Relaxed structures: WMo3O12

Sheets with different numbers of (001) layers were taken from layered WMo3O12, stacked as in the bulk. Indices refer to the conventional cell of the ordered crystal (Amm2). Each sheet stands free in vacuum, and its atoms and in-plane lattice relaxed.

A sheet of WMo3O12 (Amm2), 1 layer, relaxed in rev-vdW-DF2 (VASP):
16
Lattice="7.4755 0 0 0 3.7674 0 0 0 19.3576" pbc="T T F"
O 0 0 6.481
O 3.738 0 6.484
W 0 0 8.19
Mo 3.738 0 8.159
O 0 1.884 8.493
O 3.738 1.884 8.457
O 1.877 0 8.703
O 5.598 0 8.703
O 0 0 10.651
O 3.738 0 10.697
O 1.867 1.884 10.909
O 5.608 1.884 10.909
Mo 1.869 0 11.2
Mo 5.607 0 11.2
O 1.846 0 12.878
O 5.63 0 12.878

A sheet of WMo3O12 (Amm2), 2 layers, relaxed in rev-vdW-DF2 (VASP):
32
Lattice="7.4915 0 0 0 3.7701 0 0 0 26.543" pbc="T T F"
O 0 0 6.457
O 3.746 0 6.463
Mo 3.746 0 8.138
W 0 0 8.165
O 3.746 1.885 8.431
O 0 1.885 8.468
O 1.88 0 8.673
O 5.612 0 8.673
O 0 0 10.625
O 3.746 0 10.642
O 1.873 1.885 10.868
O 5.619 1.885 10.868
Mo 1.876 0 11.157
Mo 5.615 0 11.157
O 1.882 0 12.835
O 5.61 0 12.835
O 0 1.885 13.709
O 3.746 1.885 13.72
W 0 1.885 15.421
Mo 3.746 1.885 15.397
O 0 0 15.714
O 3.746 0 15.687
O 1.88 1.885 15.925
O 5.612 1.885 15.925
O 0 1.885 17.858
O 3.746 1.885 17.906
O 1.871 0 18.121
O 5.62 0 18.121
Mo 1.873 1.885 18.409
Mo 5.619 1.885 18.409
O 1.848 1.885 20.087
O 5.643 1.885 20.087
